Relaxed structures: NaCu3Te2

In NaCu3Te2, every Te atom was replaced by S or Se. Each began in the structure of NaCu3Te2, and the atoms and the lattice relaxed within its symmetry.

NaCu3Te2 (R-3m), unstable to distortion according to a learned potential, relaxed in r2SCAN (VASP) (doubtful: this method may have relaxed the cell to another structure than the given one):
{"group": "R-3m", "cell": {"a": 4.247, "c": 23.73}, "sites": [["Cu", "3b", 0, 0, 0.5], ["Cu", "6c", 0, 0, 0.1338], ["Na", "3a", 0, 0, 0], ["Te", "6c", 0, 0, 0.2461]]}

NaCu3Te2 (R-3m), unstable to distortion according to a learned potential, relaxed in PBEsol (VASP) (doubtful: this method may have relaxed the cell to another structure than the given one):
{"group": "R-3m", "cell": {"a": 4.208, "c": 23.702}, "sites": [["Cu", "3b", 0, 0, 0.5], ["Cu", "6c", 0, 0, 0.1335], ["Na", "3a", 0, 0, 0], ["Te", "6c", 0, 0, 0.2455]]}

NaCu3S2 (R-3m), unstable to distortion according to a learned potential, relaxed in PBEsol (VASP):
{"group": "R-3m", "cell": {"a": 3.87, "c": 22.392}, "sites": [["Cu", "3b", 0, 0, 0.5], ["Cu", "6c", 0, 0, 0.1231], ["Na", "3a", 0, 0, 0], ["S", "6c", 0, 0, 0.242]]}

NaCu3Se2 (R-3m), unstable to distortion according to a learned potential, relaxed in PBEsol (VASP):
{"group": "R-3m", "cell": {"a": 4.037, "c": 22.456}, "sites": [["Cu", "3b", 0, 0, 0.5], ["Cu", "6c", 0, 0, 0.1309], ["Na", "3a", 0, 0, 0], ["Se", "6c", 0, 0, 0.2447]]}

NaCu3Se2 (R-3m), held on the lattice of NaCu3Te2, relaxed in r2SCAN (VASP):
{"group": "R-3m", "cell": {"a": 4.247, "c": 23.732}, "sites": [["Cu", "3a", 0, 0, 0], ["Cu", "6c", 0, 0, 0.3648], ["Na", "3b", 0, 0, 0.5], ["Se", "6c", 0, 0, 0.2594]]}

NaCu3Se2 (R-3m), held on the lattice of NaCu3Te2, relaxed in PBEsol (VASP):
{"group": "R-3m", "cell": {"a": 4.208, "c": 23.695}, "sites": [["Cu", "3a", 0, 0, 0], ["Cu", "6c", 0, 0, 0.3658], ["Na", "3b", 0, 0, 0.5], ["Se", "6c", 0, 0, 0.2604]]}
